Crystal record: Li2In4Bi2Se3S (C2)

This crystal was derived from CuIn2AsSe2 (I-4m2) by replacing As by Bi, then replacing Cu by Li, then replacing 25% of the Se by S in an ordered pattern.

The geometry is from r2SCAN (500 eV cutoff) under symmetry constraints. Values from PBEsol and the machine-learned potential PET-OMAD-S follow a separate relaxation.

Computing times, on virtual CPUs of a shared AMD EPYC server
Method | k-points | One run
r2SCAN | 5×5×5 | 3.3 min on 2 CPUs
PBEsol | 5×5×5 | 3 min on 1 CPU
HSE06 | 5×5×5 | 3 min on 8 CPUs
PET-OMAD-S | n/a | under 1 s on 1 CPU
One run is the wall time to compute the 12-atom cell from scratch, at fixed geometry with those k-points, plus any analysis of its bands, orbitals and charges, which differs between methods.

The formation energy's elemental references include the S8 molecule.

Formation energy (eV/atom): r2SCAN gives −0.666, PBEsol gives −0.490, PET-OMAD-S gives −0.496
Volume per atom (Å³): r2SCAN gives 29.37, PBEsol gives 28.70, PET-OMAD-S gives 28.79
Bulk modulus (GPa): r2SCAN gives 34, PBEsol gives 33, PET-OMAD-S gives 33
Shear modulus (GPa): r2SCAN gives 15, PBEsol gives 13, PET-OMAD-S gives 11
Debye temperature from elasticity (K): r2SCAN gives 182, PBEsol gives 168, PET-OMAD-S gives 155

It has no band gap in r2SCAN. It has none in HSE06 either.

At 0 K, PBEsol finds no imaginary vibration at the zone centre.

Monoclinic, C2 (No. 5), with a = 6.265 Å, b = 17.957 Å, c = 6.265 Å, β = 90.3°
Li 4c (0.260, 0.2536, 0.239)
Bi 2a (0, 0.4991, 0), 2b (0, 0.9974, 1/2)
S 2a (0, 0.8224, 0)
Se 2b (0, 0.3177, 1/2), 2a (0, 0.1799, 0), 2b (0, 0.6815, 1/2)
In 4c (0.250, 0.0987, 0.746), 4c (0.246, 0.8987, 0.244)

Li has 1 S at 2.46 and 3 Se at 2.57 to 2.59 Å.